Relaxed structures from a DFT study of interstitial Mn in GeTe (R3m)

They can include metastable forms and reference structures, such as a clean host or a free molecule. Learned potentials proposed many of the starting structures, and made any amorphous part.

A periodic cell (Ge25MnTe25, charge +3, atomic moments summing to 3.9 μB), relaxed in r2SCAN+rVV10:
51
Lattice="0 0 -10.8076 10.4285 6.0209 -3.6025 0 -12.0418 -3.6025" pbc="T T T"
Ge 8.308 -4.793 -14.423
Ge 10.389 -1.219 -14.422
Ge 8.321 2.238 -14.427
Te 2.101 -5.999 -12.98
Te 6.259 -6.003 -12.959
Te 4.188 -2.391 -12.963
Te 0.03 -9.584 -12.921
Te 8.366 -2.375 -12.912
Te 6.268 1.209 -12.939
Te 8.396 4.845 -12.752
Ge 4.077 -7.186 -10.925
Ge 2.043 -3.606 -10.877
Ge 6.172 -3.638 -10.925
Ge 8.32 -0.067 -10.877
Ge 4.166 -0.025 -10.863
Ge 6.194 3.572 -10.85
Ge 0.111 0.056 -10.732
Te 8.366 -4.714 -9.434
Te 6.284 -1.209 -9.378
Te 8.365 2.395 -9.36
Te 2.11 -8.4 -9.345
Te 0.033 -4.786 -9.332
Te 4.209 -4.812 -9.347
Te 2.155 -1.209 -9.322
Te 4.174 2.403 -9.348
Ge 8.296 4.783 -7.528
Ge 0.052 -9.643 -7.317
Ge 8.327 -2.458 -7.271
Ge 6.249 1.095 -7.321
Ge 10.368 1.136 -7.322
Ge 2.053 -6.052 -7.232
Ge 6.105 -5.963 -7.221
Ge 0.009 -2.449 -7.221
Ge 4.142 -2.44 -7.22
Ge 2.083 1.196 -7.219
Te 6.213 3.583 -5.892
Te 0.028 -7.227 -5.756
Te 4.183 -7.224 -5.733
Te 2.132 -3.615 -5.71
Te 6.301 -3.608 -5.728
Te 0.032 0.018 -5.711
Te 4.213 -0.004 -5.742
Te 8.368 0.024 -5.743
Mn 8.354 4.811 -4.644
Ge 2.065 -8.431 -3.655
Ge 4.107 -4.811 -3.674
Ge 2.104 -1.162 -3.717
Ge 4.152 2.392 -3.67
Ge 6.218 -1.225 -3.628
Te 0.109 -2.45 -2.227
Te 2.109 1.212 -2.142

A periodic cell (Ge25MnTe25, charge +1, atomic moments summing to 3.9 μB), relaxed in r2SCAN+rVV10:
51
Lattice="0 0 -10.8076 10.4285 6.0209 -3.6025 0 -12.0418 -3.6025" pbc="T T T"
Ge 8.311 -4.813 -14.46
Ge 10.389 -1.239 -14.472
Te 2.078 -6.019 -12.963
Te 6.246 -6.019 -12.959
Te 4.181 -2.405 -12.971
Te 0.004 -9.622 -12.937
Te 8.354 -2.401 -12.936
Te 6.241 1.194 -12.933
Te 8.355 4.821 -12.804
Ge 4.094 -7.212 -10.936
Ge 2.041 -3.63 -10.884
Ge 6.167 -3.642 -10.931
Ge 4.133 -0.033 -10.87
Ge 8.298 -0.03 -10.87
Ge 6.192 3.571 -10.902
Ge 10.42 3.581 -10.857
Te 2.087 -8.425 -9.367
Te 4.189 -4.826 -9.351
Te 8.358 -4.704 -9.397
Te 6.259 -1.214 -9.362
Te 8.342 2.395 -9.358
Te 0.018 -4.812 -9.35
Te 2.104 -1.213 -9.335
Te 4.151 2.389 -9.338
Ge 8.398 4.848 -7.4
Ge 0.047 -9.649 -7.331
Ge 2.038 -6.043 -7.256
Ge 6.081 -5.991 -7.252
Ge 4.128 -2.431 -7.269
Ge 8.305 -2.446 -7.277
Ge 6.236 1.119 -7.327
Ge 10.358 1.137 -7.329
Ge 2.083 1.2 -7.307
Te 0.012 -7.226 -5.763
Te 4.179 -0.009 -5.762
Te 6.119 3.528 -5.785
Te 4.16 -7.239 -5.727
Te 2.104 -3.614 -5.733
Te 6.272 -3.609 -5.746
Te 0.018 0.008 -5.733
Te 8.349 0.015 -5.745
Mn 8.268 4.768 -4.689
Ge 2.042 -8.452 -3.662
Ge 4.122 -4.848 -3.663
Ge 2.093 -1.156 -3.727
Ge 6.217 -1.242 -3.657
Ge 4.172 2.406 -3.713
Ge 8.287 2.234 -3.642
Te 0.11 -2.455 -2.192
Te 2.082 1.202 -2.123
Ge 0.111 0.06 -0.095

A periodic cell (Ge25MnTe25, charge -1, atomic moments summing to 2.6 μB), relaxed in r2SCAN+rVV10:
51
Lattice="0 0 -10.8076 10.4285 6.0209 -3.6025 0 -12.0418 -3.6025" pbc="T T T"
Ge 10.31 -1.177 -14.554
Ge 8.34 -4.845 -14.489
Te 0.014 -9.614 -12.951
Te 2.084 -6.019 -12.955
Te 8.365 -2.413 -12.957
Te 6.285 -6.032 -12.947
Te 4.161 -2.405 -12.926
Te 6.289 1.205 -12.918
Te 8.357 4.822 -12.941
Ge 4.203 -7.307 -10.957
Ge 2.058 -3.597 -10.875
Ge 4.186 -0.046 -10.929
Ge 8.326 0.008 -10.878
Ge 6.296 3.633 -10.943
Ge 10.406 3.623 -10.886
Ge 6.228 -3.655 -10.828
Te 6.26 -1.206 -9.352
Te 4.214 2.429 -9.389
Te 0.004 -4.799 -9.336
Te 4.175 -4.839 -9.331
Te 8.331 -4.818 -9.291
Te 2.114 -1.208 -9.346
Te 8.348 2.436 -9.346
Te 1.899 -8.356 -9.214
Ge 6.207 1.269 -7.353
Ge 8.509 4.909 -7.404
Ge 0.008 -9.627 -7.318
Ge 6.288 -5.986 -7.342
Ge 4.138 -2.529 -7.349
Ge 8.344 -2.444 -7.269
Ge 2.149 1.239 -7.342
Ge 2.066 -6.052 -7.244
Ge 10.376 1.196 -7.225
Mn 4.155 2.398 -6.123
Te 2.096 -3.596 -5.753
Te 0 -7.239 -5.717
Te 4.186 -7.197 -5.713
Te 6.276 -3.623 -5.728
Te 0.006 0.002 -5.698
Te 8.326 0.014 -5.726
Te 10.425 3.601 -5.69
Te 6.434 3.713 -5.735
Te 4.145 -0.201 -5.613
Ge 2.056 -8.398 -3.721
Ge 4.17 -4.84 -3.673
Ge 2.097 -1.2 -3.719
Ge 8.393 2.414 -3.742
Ge 10.39 5.994 -3.66
Ge 6.22 -1.208 -3.639
Ge 4.177 2.411 -3.524
Te 2.1 1.211 -2.149

A periodic cell (Ge25MnTe25, charge -3, atomic moments summing to 2.3 μB), relaxed in r2SCAN+rVV10:
51
Lattice="0 0 -10.8076 10.4285 6.0209 -3.6025 0 -12.0418 -3.6025" pbc="T T T"
Te 10.42 -3.599 -16.364
Ge 10.407 -1.329 -14.58
Ge 8.368 -4.682 -14.544
Te 4.213 -2.371 -12.951
Te 2.082 -6.011 -12.886
Te 6.245 -6.005 -12.839
Te 8.397 -2.332 -12.829
Te 6.197 1.235 -12.741
Te 8.301 4.785 -12.331
Ge 4.126 -7.191 -10.997
Ge 6.197 -3.682 -10.954
Ge 4.225 0.019 -11.044
Ge 8.211 -0.017 -10.937
Ge 6.101 3.519 -10.88
Ge 2.103 -3.679 -10.741
Te 8.422 -4.587 -9.365
Te 2.131 -8.39 -9.268
Te 4.3 -4.828 -9.256
Te 6.27 -1.22 -9.282
Te 0.077 -4.776 -9.196
Te 2.101 -1.231 -9.16
Te 4.106 2.364 -9.208
Te 8.356 2.387 -9.236
Ge 8.382 4.839 -7.793
Ge 0.014 -9.603 -7.441
Ge 1.993 -6.07 -7.368
Ge 4.054 -2.372 -7.376
Ge 6.273 1.141 -7.394
Ge 2.104 1.211 -7.381
Ge 10.34 1.181 -7.353
Ge 6.694 -6.375 -7.287
Ge 0.135 -2.461 -7.339
Ge 8.301 -2.371 -7.139
Te 6.109 3.523 -5.751
Te 0.059 -7.215 -5.747
Te 0.095 0.049 -5.672
Te 4.237 0.014 -5.665
Te 8.402 0.111 -5.653
Te 2.182 -3.615 -5.627
Te 6.338 -3.576 -5.592
Te 4.171 -7.298 -5.537
Mn 8.377 4.831 -5.387
Ge 2.137 -8.402 -3.839
Ge 6.171 -1.268 -3.763
Ge 2.124 -1.21 -3.841
Ge 4.091 -4.931 -3.732
Ge 8.257 2.952 -3.692
Ge 9.922 5.724 -3.66
Ge 4.026 2.319 -3.627
Te 0.244 -2.46 -2.164
Te 2.048 1.178 -2.038

A periodic cell (Ge25MnTe25, charge -3, atomic moments summing to 3.4 μB), relaxed in r2SCAN+rVV10:
51
Lattice="0 0 -10.8076 10.4285 6.0209 -3.6025 0 -12.0418 -3.6025" pbc="T T T"
Te 10.398 -3.604 -16.311
Ge 8.332 -4.694 -14.62
Ge 10.407 -1.297 -14.64
Te 2.123 -6.02 -12.791
Te 6.225 -5.993 -12.751
Te 4.202 -2.379 -12.798
Te 8.38 -2.355 -12.779
Te 6.225 1.242 -12.69
Te 8.221 4.744 -12.422
Ge 10.403 -3.574 -11.055
Ge 4.232 0.036 -11.091
Ge 8.32 -0.008 -11.063
Ge 4.102 -7.215 -10.994
Ge 6.19 -3.658 -10.993
Ge 2.212 -3.679 -10.933
Ge 6.136 3.537 -10.919
Te 8.41 -4.571 -9.321
Te 2.112 -8.389 -9.189
Te 4.255 -4.828 -9.17
Te 6.283 -1.18 -9.189
Te 8.356 2.358 -9.15
Te 0.06 -4.797 -9.139
Te 2.076 -1.243 -9.108
Te 4.107 2.368 -9.097
Ge 8.357 4.818 -7.879
Ge 2.02 -6.04 -7.468
Ge 2.095 1.206 -7.484
Ge 6.579 -6.242 -7.384
Ge 0.102 -2.486 -7.416
Ge 4.084 -2.389 -7.439
Ge 6.234 1.132 -7.39
Ge 10.362 1.159 -7.39
Ge 8.355 -2.275 -7.327
Te 0.041 -7.225 -5.594
Te 2.155 -3.613 -5.577
Te 0.037 0.014 -5.58
Te 4.221 -0.004 -5.588
Te 8.38 0.073 -5.567
Te 6.121 3.531 -5.577
Te 4.192 -7.284 -5.488
Te 6.307 -3.578 -5.535
Mn 8.419 4.858 -5.397
Ge 2.154 -8.407 -3.888
Ge 4.155 -4.843 -3.859
Ge 6.213 -1.255 -3.866
Ge 2.115 -1.254 -3.848
Ge 8.315 2.792 -3.781
Ge 10.011 5.779 -3.753
Ge 3.973 2.287 -3.68
Te 0.251 -2.48 -2.114
Te 2.048 1.175 -1.97

A periodic cell (Ge25MnTe25, charge -2, atomic moments summing to 2.9 μB), relaxed in r2SCAN+rVV10:
51
Lattice="0 0 -10.8076 10.4285 6.0209 -3.6025 0 -12.0418 -3.6025" pbc="T T T"
Ge 10.283 -1.169 -14.577
Ge 8.32 -4.86 -14.483
Te 0.035 -9.602 -12.953
Te 6.289 -6.055 -12.954
Te 2.08 -6.032 -12.951
Te 8.361 -2.418 -12.959
Te 8.392 4.844 -12.966
Te 4.16 -2.436 -12.922
Te 6.322 1.201 -12.916
Ge 6.369 3.675 -11.074
Ge 4.205 -7.617 -10.995
Ge 4.196 -0.091 -10.967
Ge 2.072 -3.57 -10.87
Ge 10.427 -3.6 -10.929
Ge 8.316 0.023 -10.879
Ge 10.383 3.615 -10.881
Ge 6.2 -3.654 -10.809
Te 4.293 2.474 -9.619
Te 2.138 -1.195 -9.351
Te 8.331 2.452 -9.351
Te 4.164 -4.873 -9.336
Te 0.007 -4.796 -9.31
Te 8.313 -4.824 -9.268
Te 6.245 -1.204 -9.347
Te 10.402 -1.2 -9.317
Te 1.855 -8.382 -9.121
Ge 8.562 4.942 -7.451
Ge 6.304 -5.97 -7.375
Ge 4.131 -2.556 -7.373
Ge 2.44 1.407 -7.365
Ge 5.938 1.422 -7.393
Ge 2.066 -6.056 -7.266
Ge 8.375 -2.442 -7.264
Ge 10.363 1.173 -7.202
Mn 4.122 2.378 -5.858
Te 2.089 -3.597 -5.755
Te 4.203 -7.17 -5.709
Te 6.28 -3.622 -5.708
Te 0.024 0.013 -5.678
Te 8.291 0.022 -5.726
Te 10.409 3.591 -5.667
Te 6.419 3.701 -5.694
Te 4.098 -0.227 -5.519
Ge 2.021 -8.368 -3.761
Ge 8.416 2.422 -3.772
Ge 4.177 -4.855 -3.675
Ge 2.095 -1.213 -3.727
Ge 6.214 -1.21 -3.659
Ge 4.176 2.408 -3.402
Te 2.046 1.179 -2.097
Ge 0.004 -0.004 -0.107

A periodic cell (Ge25MnTe25, atomic moments summing to 3.3 μB), relaxed in r2SCAN+rVV10:
51
Lattice="0 0 -10.8076 10.4285 6.0209 -3.6025 0 -12.0418 -3.6025" pbc="T T T"
Ge 8.311 -4.794 -14.474
Ge 10.409 -1.262 -14.492
Te 6.258 -6.01 -12.961
Te 4.19 -2.397 -12.974
Te 0.029 -9.605 -12.91
Te 2.081 -6.001 -12.948
Te 8.372 -2.396 -12.939
Te 6.236 1.212 -12.915
Te 8.347 4.818 -12.774
Ge 6.184 3.569 -10.97
Ge 4.067 -7.205 -10.944
Ge 6.185 -3.663 -10.948
Ge 2.041 -3.631 -10.865
Ge 4.142 -0.021 -10.868
Ge 8.284 -0.022 -10.866
Te 2.086 -8.42 -9.354
Te 4.205 -4.824 -9.358
Te 8.366 -4.724 -9.381
Te 8.352 2.402 -9.362
Te 0.049 -4.804 -9.319
Te 2.128 -1.201 -9.309
Te 6.275 -1.223 -9.346
Te 4.162 2.399 -9.315
Ge 2.085 1.197 -7.361
Ge 8.386 4.837 -7.403
Ge 0.029 -9.661 -7.348
Ge 2.036 -6.051 -7.279
Ge 6.104 -5.984 -7.265
Ge 0.008 -2.449 -7.267
Ge 4.114 -2.402 -7.294
Ge 8.307 -2.446 -7.256
Ge 6.231 1.095 -7.339
Ge 10.351 1.164 -7.348
Te 0.023 -7.221 -5.767
Te 4.184 -0.012 -5.752
Te 8.359 0.032 -5.752
Te 6.107 3.522 -5.79
Te 4.167 -7.253 -5.71
Te 2.116 -3.597 -5.738
Te 6.292 -3.582 -5.715
Te 0.044 0.023 -5.727
Mn 8.201 4.727 -4.682
Ge 2.06 -8.452 -3.664
Ge 4.125 -4.864 -3.661
Ge 2.08 -1.169 -3.747
Ge 6.211 -1.244 -3.681
Ge 8.304 2.247 -3.66
Ge 4.125 2.378 -3.669
Te 0.096 -2.436 -2.179
Te 2.07 1.192 -2.099
Ge 0.004 -0.001 -0.096

A periodic cell (Ge25MnTe25, atomic moments summing to 4.4 μB), relaxed in r2SCAN+rVV10:
51
Lattice="0 0 -10.8076 10.4285 6.0209 -3.6025 0 -12.0418 -3.6025" pbc="T T T"
Te 10.423 -3.625 -16.519
Ge 8.322 -4.835 -14.492
Ge 10.398 -1.256 -14.477
Te 2.083 -6.019 -12.963
Te 4.188 -2.4 -12.962
Te 6.237 -6.031 -12.924
Te 8.363 -2.403 -12.935
Te 6.232 1.199 -12.922
Te 8.299 4.79 -12.735
Ge 4.125 -7.214 -10.977
Ge 6.184 -3.653 -10.93
Ge 2.025 -3.622 -10.89
Ge 4.116 -0.016 -10.876
Ge 8.291 -0.027 -10.874
Ge 6.219 3.587 -10.931
Ge 10.403 3.601 -10.893
Te 8.383 -4.712 -9.383
Te 6.258 -1.21 -9.359
Te 2.096 -8.433 -9.338
Te 0.019 -4.809 -9.337
Te 4.2 -4.826 -9.346
Te 2.081 -1.208 -9.316
Te 4.135 2.383 -9.289
Te 8.325 2.396 -9.323
Ge 0.078 -9.637 -7.378
Ge 6.249 1.148 -7.375
Ge 8.389 4.84 -7.421
Ge 2.047 -6.055 -7.261
Ge 8.307 -2.466 -7.286
Ge 4.119 -2.417 -7.272
Ge 2.092 1.203 -7.327
Ge 10.36 1.157 -7.331
Ge 6.082 -5.988 -7.247
Te 0.021 -7.222 -5.755
Te 6.102 3.518 -5.756
Te 4.156 -7.249 -5.715
Te 2.103 -3.6 -5.735
Te 6.278 -3.608 -5.731
Te 0.007 0.002 -5.703
Te 4.178 0.004 -5.735
Te 8.353 0.025 -5.746
Mn 8.262 4.763 -4.655
Ge 2.125 -1.136 -3.777
Ge 4.152 2.395 -3.759
Ge 2.046 -8.476 -3.666
Ge 4.124 -4.854 -3.673
Ge 6.211 -1.229 -3.66
Ge 8.29 2.231 -3.646
Te 0.116 -2.432 -2.181
Te 2.058 1.188 -2.095
Ge 0.125 0.066 -0.171

A periodic cell (Ge25MnTe25, charge +2, atomic moments summing to 4.5 μB), relaxed in r2SCAN+rVV10:
51
Lattice="0 0 -10.8076 10.4285 6.0209 -3.6025 0 -12.0418 -3.6025" pbc="T T T"
Ge 8.314 -4.797 -14.431
Ge 10.402 -1.215 -14.434
Ge 8.334 2.234 -14.429
Te 2.086 -6.006 -12.965
Te 6.256 -6.006 -12.959
Te 4.182 -2.393 -12.961
Te 0.024 -9.597 -12.924
Te 8.362 -2.379 -12.914
Te 6.265 1.21 -12.948
Te 8.39 4.84 -12.751
Ge 4.095 -7.189 -10.922
Ge 2.053 -3.613 -10.883
Ge 6.171 -3.636 -10.916
Ge 8.322 -0.071 -10.869
Ge 6.204 3.576 -10.854
Ge 4.16 -0.024 -10.849
Ge 0.135 0.07 -10.772
Te 2.103 -8.406 -9.354
Te 8.36 -4.718 -9.434
Te 6.277 -1.218 -9.363
Te 8.358 2.394 -9.358
Te 0.037 -4.801 -9.333
Te 4.193 -4.819 -9.338
Te 2.139 -1.209 -9.325
Te 4.166 2.398 -9.333
Ge 8.325 4.802 -7.524
Ge 0.059 -9.636 -7.312
Ge 8.328 -2.446 -7.275
Ge 6.255 1.109 -7.317
Ge 10.37 1.134 -7.312
Ge 2.061 -6.039 -7.238
Ge 6.107 -5.95 -7.222
Ge 0.009 -2.446 -7.226
Ge 4.155 -2.431 -7.234
Ge 2.099 1.206 -7.248
Te 6.195 3.571 -5.869
Te 0.024 -7.23 -5.753
Te 4.183 -7.227 -5.741
Te 2.13 -3.617 -5.712
Te 6.289 -3.596 -5.727
Te 0.026 0.013 -5.723
Te 4.203 -0.004 -5.749
Te 8.355 0.014 -5.734
Mn 8.338 4.807 -4.636
Ge 4.102 -4.809 -3.666
Ge 2.112 -1.158 -3.71
Ge 4.168 2.401 -3.678
Ge 2.062 -8.44 -3.64
Ge 6.231 -1.224 -3.634
Te 0.097 -2.45 -2.229
Te 2.105 1.211 -2.128

A periodic cell (Ge25MnTe25, charge -5), relaxed in r2SCAN+rVV10:
51
Lattice="0 0 -10.8076 10.4285 6.0209 -3.6025 0 -12.0418 -3.6025" pbc="T T T"
Te 10.39 -3.595 -16.484
Ge 10.365 -1.181 -14.65
Ge 8.312 -4.853 -14.537
Te 2.012 -6.044 -12.862
Te 6.263 -6.05 -12.874
Te 6.267 1.191 -12.87
Te 4.153 -2.443 -12.83
Te 8.32 -2.426 -12.83
Te 8.338 4.814 -12.813
Ge 2.108 -3.593 -10.964
Ge 8.339 0.037 -11.037
Ge 6.383 3.683 -11.019
Ge 4.185 -7.338 -10.912
Ge 6.26 -3.557 -10.945
Ge 10.422 -3.614 -10.942
Ge 4.162 -0.081 -10.942
Ge 10.383 3.605 -10.936
Te 2.088 -1.252 -9.277
Te 6.199 -1.259 -9.259
Te 4.139 2.387 -9.299
Te 8.321 2.426 -9.273
Te 1.957 -8.428 -9.203
Te 4.157 -4.858 -9.212
Te 0.019 -4.843 -9.209
Te 8.323 -4.809 -9.216
Te 10.394 -1.205 -9.228
Ge 2.108 -5.992 -7.355
Ge 4.161 -2.479 -7.446
Ge 8.372 -2.401 -7.358
Ge 2.202 1.271 -7.405
Ge 8.418 4.859 -7.446
Ge 6.236 -5.985 -7.331
Ge 6.172 1.268 -7.31
Mn 4.355 2.512 -6.309
Te 4.166 -7.212 -5.668
Te 0.023 0.014 -5.682
Te 2.059 -3.627 -5.626
Te 6.247 -3.588 -5.606
Te 4.11 -0.115 -5.601
Te 8.299 0.008 -5.606
Te 10.424 3.585 -5.616
Te 6.506 3.752 -5.59
Ge 4.196 2.419 -3.914
Ge 4.202 -4.843 -3.836
Ge 6.292 -1.202 -3.751
Ge 2.012 -8.402 -3.738
Ge 0.051 -4.848 -3.738
Ge 2.081 -1.211 -3.74
Ge 8.367 2.37 -3.725
Te 2.026 1.168 -2.021
Ge 0.075 0.037 -0.265

A periodic cell (Ge25MnTe25, charge -5, atomic moments summing to 2.2 μB), relaxed in r2SCAN+rVV10:
51
Lattice="0 0 -10.8076 10.4285 6.0209 -3.6025 0 -12.0418 -3.6025" pbc="T T T"
Te 10.36 -3.609 -16.357
Ge 10.417 -1.272 -14.664
Ge 8.376 -4.663 -14.563
Te 2.064 -6.041 -12.889
Te 6.205 -6.035 -12.787
Te 4.184 -2.407 -12.849
Te 8.353 -2.298 -12.801
Te 6.188 1.233 -12.736
Te 8.318 4.797 -12.269
Ge 4.268 0.018 -11.078
Ge 8.344 0.031 -11.065
Ge 4.129 -7.222 -10.999
Ge 6.215 -3.624 -10.952
Ge 2.194 -3.648 -10.871
Ge 6.126 3.531 -10.835
Te 8.395 -4.577 -9.351
Te 6.232 -1.218 -9.286
Te 2.092 -8.414 -9.245
Te 4.268 -4.853 -9.193
Te 0.054 -4.798 -9.155
Te 2.062 -1.27 -9.15
Te 4.089 2.356 -9.165
Te 8.31 2.362 -9.187
Ge 8.344 4.812 -7.807
Ge 4.112 -2.391 -7.458
Ge 0.003 -9.585 -7.406
Ge 2.022 -6.015 -7.412
Ge 0.154 -2.463 -7.36
Ge 6.244 1.16 -7.399
Ge 6.735 -6.375 -7.31
Ge 8.373 -2.304 -7.27
Ge 2.108 1.216 -7.341
Ge 10.399 1.164 -7.349
Te 6.081 3.508 -5.757
Te 0.009 -7.227 -5.645
Te 2.191 -3.666 -5.596
Te 6.306 -3.584 -5.553
Te 0.058 0.028 -5.622
Te 4.192 -0.007 -5.642
Te 8.364 0.094 -5.59
Te 4.17 -7.304 -5.529
Mn 8.384 4.836 -5.381
Ge 2.156 -8.361 -3.873
Ge 4.205 -4.838 -3.861
Ge 6.237 -1.27 -3.807
Ge 2.138 -1.236 -3.806
Ge 3.983 2.297 -3.665
Ge 8.279 2.988 -3.712
Ge 9.892 5.707 -3.658
Te 0.24 -2.49 -2.147
Te 2.01 1.155 -2.047

A periodic cell (Ge25MnTe25, charge -4, atomic moments summing to 1.7 μB), relaxed in r2SCAN+rVV10:
51
Lattice="0 0 -10.8076 10.4285 6.0209 -3.6025 0 -12.0418 -3.6025" pbc="T T T"
Te 10.389 -3.606 -16.37
Ge 10.382 -1.327 -14.598
Ge 8.37 -4.693 -14.544
Te 4.225 -2.376 -12.952
Te 2.075 -6.037 -12.92
Te 6.241 -6.019 -12.826
Te 8.382 -2.296 -12.833
Te 6.191 1.245 -12.744
Te 8.314 4.792 -12.291
Ge 4.242 0.031 -11.069
Ge 4.135 -7.22 -10.987
Ge 8.203 -0.006 -10.967
Ge 6.21 -3.659 -10.931
Ge 6.116 3.525 -10.836
Ge 2.106 -3.701 -10.741
Te 8.42 -4.556 -9.357
Te 2.119 -8.409 -9.272
Te 6.246 -1.212 -9.316
Te 0.069 -4.782 -9.194
Te 4.337 -4.835 -9.233
Te 2.078 -1.25 -9.165
Te 4.097 2.362 -9.189
Te 8.34 2.386 -9.222
Ge 8.356 4.821 -7.797
Ge 0.008 -9.589 -7.425
Ge 2.005 -6.052 -7.36
Ge 4.043 -2.393 -7.396
Ge 6.249 1.162 -7.383
Ge 6.737 -6.379 -7.321
Ge 0.128 -2.452 -7.337
Ge 2.1 1.21 -7.349
Ge 10.367 1.181 -7.33
Ge 8.286 -2.361 -7.139
Te 6.117 3.527 -5.777
Te 0.055 -7.2 -5.749
Te 0.072 0.035 -5.658
Te 4.209 0.014 -5.668
Te 2.209 -3.642 -5.629
Te 6.326 -3.576 -5.596
Te 8.414 0.141 -5.631
Te 4.183 -7.31 -5.537
Mn 8.425 4.859 -5.385
Ge 2.154 -8.393 -3.867
Ge 4.099 -4.938 -3.76
Ge 6.193 -1.269 -3.757
Ge 2.136 -1.224 -3.825
Ge 8.277 2.992 -3.722
Ge 4.003 2.307 -3.647
Ge 9.904 5.712 -3.625
Te 0.271 -2.477 -2.152
Te 2.024 1.163 -2.07

A periodic cell (Ge25MnTe25, charge -4, atomic moments summing to 2.7 μB), relaxed in r2SCAN+rVV10:
51
Lattice="0 0 -10.8076 10.4285 6.0209 -3.6025 0 -12.0418 -3.6025" pbc="T T T"
Te 10.398 -3.601 -16.349
Ge 8.383 -4.649 -14.567
Te 2.066 -6.01 -12.854
Te 4.173 -2.399 -12.851
Te 6.214 -6.019 -12.805
Te 8.371 -2.335 -12.797
Te 6.195 1.234 -12.739
Te 8.306 4.79 -12.305
Ge 4.241 0.015 -11.06
Ge 0.001 -7.296 -11.02
Ge 4.129 -7.186 -11.024
Ge 6.194 -3.664 -10.969
Ge 8.324 0.026 -11.021
Ge 2.184 -3.647 -10.874
Ge 6.106 3.523 -10.877
Te 8.399 -4.611 -9.357
Te 6.262 -1.235 -9.255
Te 2.105 -8.397 -9.242
Te 0.051 -4.791 -9.157
Te 4.246 -4.848 -9.212
Te 4.1 2.359 -9.18
Te 8.33 2.366 -9.203
Te 2.088 -1.249 -9.148
Ge 8.371 4.832 -7.772
Ge 0.001 -9.592 -7.438
Ge 2.009 -6.045 -7.43
Ge 0.173 -2.463 -7.365
Ge 4.115 -2.379 -7.421
Ge 6.28 1.139 -7.42
Ge 2.104 1.208 -7.387
Ge 10.357 1.167 -7.369
Ge 6.692 -6.358 -7.269
Ge 8.369 -2.313 -7.271
Te 6.083 3.506 -5.737
Te 0.015 -7.239 -5.645
Te 2.168 -3.633 -5.596
Te 6.312 -3.591 -5.553
Te 0.085 0.043 -5.638
Te 4.22 -0.006 -5.637
Te 8.363 0.077 -5.606
Te 4.17 -7.296 -5.538
Mn 8.338 4.81 -5.363
Ge 2.142 -8.383 -3.855
Ge 4.187 -4.856 -3.819
Ge 6.201 -1.263 -3.824
Ge 2.126 -1.227 -3.837
Ge 4.007 2.312 -3.66
Ge 8.27 2.944 -3.671
Ge 9.93 5.73 -3.691
Te 0.209 -2.469 -2.156
Te 2.042 1.175 -2.011

A periodic cell (Ge25MnTe25, charge +2, atomic moments summing to 4.5 μB), relaxed in r2SCAN+rVV10:
51
Lattice="0 0 -10.8076 10.4285 6.0209 -3.6025 0 -12.0418 -3.6025" pbc="T T T"
Te 8.488 -7.139 -16.496
Ge 8.328 -4.819 -14.45
Ge 10.377 -1.244 -14.481
Te 0.041 -9.617 -12.951
Te 2.118 -5.997 -12.959
Te 6.291 -5.999 -12.931
Te 4.205 -2.381 -12.936
Te 8.368 -2.382 -12.932
Te 6.317 1.105 -12.908
Ge 4.087 -7.226 -10.908
Ge 2.071 -3.6 -10.882
Ge 6.242 -3.624 -10.869
Ge 10.415 -3.599 -10.871
Ge 4.162 -0.022 -10.869
Ge 8.348 -0.022 -10.847
Ge 6.247 3.602 -10.784
Ge 10.425 3.594 -10.846
Te 6.296 -1.19 -9.357
Te 2.103 -8.425 -9.332
Te 0.073 -4.814 -9.341
Te 4.204 -4.802 -9.344
Te 8.37 -4.801 -9.319
Te 2.13 -1.189 -9.345
Te 4.202 2.421 -9.334
Te 8.381 2.423 -9.327
Ge 6.247 -5.775 -7.375
Ge 2.055 -6.036 -7.281
Ge 4.12 -2.444 -7.276
Ge 8.356 -2.444 -7.28
Ge 6.223 1.122 -7.306
Ge 2.048 1.17 -7.266
Ge 10.416 1.185 -7.268
Ge 8.374 4.822 -7.299
Te 6.264 3.611 -5.913
Te 0.05 -7.213 -5.728
Te 4.129 -7.137 -5.707
Te 2.127 -3.609 -5.732
Te 6.3 -3.559 -5.739
Te 0.025 0.015 -5.723
Te 4.188 0.004 -5.73
Te 8.376 0.019 -5.74
Ge 8.559 2.25 -3.782
Ge 3.996 2.297 -3.772
Ge 2.069 -8.438 -3.666
Ge 2.092 -1.235 -3.672
Ge 6.236 -1.243 -3.677
Ge 4.161 -4.817 -3.644
Mn 6.325 3.629 -3.166
Te 0.027 -2.403 -2.114
Te 2.102 1.209 -2.148
Ge 0.029 0.001 -0.089

A periodic cell (Ge25MnTe25, atomic moments summing to 3.1 μB), relaxed in r2SCAN+rVV10:
51
Lattice="0 0 -10.8076 10.4285 6.0209 -3.6025 0 -12.0418 -3.6025" pbc="T T T"
Ge 10.4 -1.244 -14.472
Ge 4.185 -4.834 -14.383
Ge 8.317 -4.835 -14.434
Te 0.016 -9.671 -12.908
Te 2.075 -6.046 -12.901
Te 6.281 -6.03 -12.899
Te 4.196 -2.418 -12.897
Te 8.331 -2.43 -12.87
Te 6.278 1.185 -12.917
Te 8.352 4.813 -12.899
Te 10.283 1.291 -12.831
Ge 4.196 -7.222 -10.888
Ge 2.123 -3.626 -10.892
Ge 6.397 -3.557 -10.935
Ge 4.152 -0.05 -10.793
Ge 8.344 -0.008 -10.845
Ge 6.246 3.575 -10.824
Ge 10.419 3.574 -10.809
Mn 2.076 -6.032 -9.811
Te 8.377 -4.828 -9.3
Te 4.347 -4.74 -9.292
Te 2.103 -1.216 -9.282
Te 6.274 -1.204 -9.296
Te 4.182 2.379 -9.314
Te 8.354 2.387 -9.29
Te 2.109 -8.62 -9.244
Ge 2.057 1.07 -7.292
Ge 0.013 -9.663 -7.246
Ge 6.267 -6.079 -7.237
Ge 8.297 -2.454 -7.184
Ge 4.152 -2.407 -7.242
Ge 6.245 1.157 -7.229
Ge 10.371 1.204 -7.237
Ge 8.313 4.794 -7.191
Ge 2.084 -6.048 -7.128
Te 0.024 -7.234 -5.72
Te 4.199 -7.249 -5.699
Te 2.098 -3.612 -5.698
Te 6.259 -3.63 -5.687
Te 0.014 0.001 -5.71
Te 4.189 -0.021 -5.7
Te 8.338 0.003 -5.701
Te 6.275 3.603 -5.679
Ge 8.231 2.415 -3.686
Ge 2.072 -8.518 -3.633
Ge 6.244 -1.251 -3.631
Ge 2.073 -1.233 -3.619
Ge 4.151 2.382 -3.606
Ge 10.404 5.995 -3.621
Te 0.005 -2.419 -2.108
Te 2.089 1.192 -2.087
